Relaxed structures: GeSi3

In GeSi3, one Ge atom in 8 was replaced by As or Sb. All runs used one cell of 32 atoms, in which the atoms and the lattice relaxed.

GeSi3 (Pmm2), relaxed in r2SCAN (VASP):
{"group": "Pmm2", "cell": {"a": 3.866, "b": 6.393, "c": 6.696}, "sites": [["Ge", "2g", 0, 0.1922, 0.8337], ["Si", "2g", 0, 0.3144, 0.1721], ["Si", "2h", 0.5, 0.1859, 0.3329], ["Si", "2h", 0.5, 0.3153, 0.6612]]}

GeSi3 (Pmm2), relaxed in PBEsol (GPAW):
{"group": "Pmm2", "cell": {"a": 3.871, "b": 6.394, "c": 6.703}, "sites": [["Ge", "2g", 0, 0.1923, 0.8339], ["Si", "2g", 0, 0.3145, 0.1727], ["Si", "2h", 0.5, 0.1858, 0.3328], ["Si", "2h", 0.5, 0.3154, 0.6607]]}

As substituting for Ge in GeSi3 (Pmm2), 1 in 8, relaxed in r2SCAN (VASP):
32
Lattice="0 6.3854 6.723 0 -6.3797 6.7176 7.723 -6.3825 -0.0027" pbc="T T T"
Si 5.805 -5.198 2.23
Si 1.933 -1.186 2.231
Si 5.772 -8.387 4.421
Si 1.934 -4.359 4.431
Si 5.767 -4.36 4.418
Si 1.951 -2.005 4.424
Si 5.796 -2.01 4.44
Si 1.956 2.023 4.42
Ge 3.856 -7.616 5.605
Ge 3.858 -5.158 5.614
Ge 0 -5.146 5.595
Ge 0 -1.283 5.595
Ge 3.867 -1.234 5.608
As 0 1.232 5.605
Ge 3.865 1.225 5.616
Ge 0 5.155 5.608
Si 3.863 -8.384 7.878
Si 0 -4.362 7.866
Si 3.855 -4.37 7.886
Si 0 -1.989 7.893
Si 3.86 -2.002 7.88
Si 0 2.018 7.924
Si 3.868 2.013 7.889
Si 0 4.383 7.882
Si 5.788 -7.567 8.962
Si 1.918 -5.195 8.951
Si 5.781 -5.195 8.959
Si 1.935 -1.184 8.964
Si 5.79 -1.183 8.951
Si 1.942 1.187 8.962
Si 5.789 -4.356 11.151
Si 1.927 -2.007 11.16

As substituting for Ge in GeSi3 (Pmm2), 1 in 8, relaxed in PBEsol (GPAW):
32
Lattice="0 6.3822 6.7261 0 -6.3797 6.7238 7.7354 -6.3809 -0.0012" pbc="T T T"
Si 5.817 -5.198 2.232
Si 1.935 -1.186 2.229
Si 5.78 -8.383 4.422
Si 1.936 -4.356 4.428
Si 5.776 -4.363 4.422
Si 1.955 -2.002 4.423
Si 5.807 -2.012 4.441
Si 1.959 2.018 4.423
Ge 3.86 -7.618 5.613
Ge 3.859 -5.156 5.62
Ge 0 -5.142 5.6
Ge 0 -1.284 5.601
Ge 3.875 -1.237 5.614
As 0 1.232 5.607
Ge 3.876 1.225 5.621
Ge 0 5.153 5.612
Si 3.87 -8.385 7.89
Si 0 -4.36 7.876
Si 3.859 -4.37 7.899
Si 0 -1.988 7.905
Si 3.865 -2.004 7.891
Si 0 2.012 7.926
Si 3.877 2.011 7.9
Si 0 4.377 7.888
Si 5.796 -7.568 8.971
Si 1.918 -5.196 8.957
Si 5.789 -5.198 8.963
Si 1.939 -1.187 8.972
Si 5.8 -1.185 8.954
Si 1.946 1.183 8.964
Si 5.799 -4.355 11.153
Si 1.929 -2.011 11.166

Sb substituting for Ge in GeSi3 (Pmm2), 1 in 8, relaxed in r2SCAN (VASP):
32
Lattice="0 6.4092 6.7674 0 -6.4053 6.7638 7.7509 -6.4072 -0.0018" pbc="T T T"
Si 5.799 -5.218 2.22
Si 1.947 -1.187 2.258
Si 5.783 -8.451 4.446
Si 5.681 -4.327 4.377
Si 1.968 -2.044 4.448
Si 2.07 2.081 4.379
Si 1.939 -4.399 4.476
Si 5.801 -1.984 4.457
Ge 3.882 -7.638 5.646
Ge 0 -5.176 5.643
Ge 0 -1.41 5.638
Ge 3.869 -1.231 5.648
Sb 0 1.231 5.644
Ge 0 5.16 5.644
Ge 3.86 -5.176 5.653
Ge 3.891 1.231 5.655
Si 3.874 -8.413 7.929
Si 0 -4.403 7.932
Si 3.886 -4.379 7.922
Si 3.877 -2.006 7.93
Si 3.865 2.028 7.923
Si 0 -2.029 7.964
Si 0 4.431 7.951
Si 0 2.07 8.101
Si 5.808 -7.593 9.013
Si 1.952 -5.216 8.985
Si 5.787 -5.217 9.046
Si 1.943 -1.185 9.014
Si 5.804 -1.185 9.024
Si 1.964 1.19 9.048
Si 5.811 -4.397 11.241
Si 1.95 -1.982 11.223

Sb substituting for Ge in GeSi3 (Pmm2), 1 in 8, relaxed in PBEsol (GPAW):
32
Lattice="0 6.4059 6.7615 0 -6.4045 6.7602 7.7669 -6.4052 -0.0006" pbc="T T T"
Si 5.814 -5.218 2.216
Si 1.95 -1.187 2.254
Si 5.793 -8.448 4.441
Si 5.696 -4.327 4.375
Si 1.974 -2.043 4.442
Si 2.071 2.078 4.376
Si 1.944 -4.398 4.469
Si 5.814 -1.984 4.453
Ge 3.889 -7.639 5.646
Ge 0 -5.173 5.639
Ge 0 -1.41 5.634
Ge 3.878 -1.234 5.646
Sb 0 1.233 5.637
Ge 0 5.156 5.64
Ge 3.867 -5.175 5.653
Ge 3.9 1.23 5.653
Si 3.882 -8.413 7.931
Si 0 -4.4 7.931
Si 3.892 -4.379 7.925
Si 3.885 -2.007 7.932
Si 3.875 2.026 7.925
Si 0 4.427 7.947
Si 0 -2.028 7.964
Si 0 2.066 8.093
Si 5.819 -7.592 9.006
Si 1.953 -5.217 8.977
Si 5.798 -5.218 9.035
Si 1.947 -1.186 9.006
Si 5.817 -1.186 9.015
Si 1.969 1.187 9.036
Si 5.823 -4.397 11.23
Si 1.953 -1.983 11.214
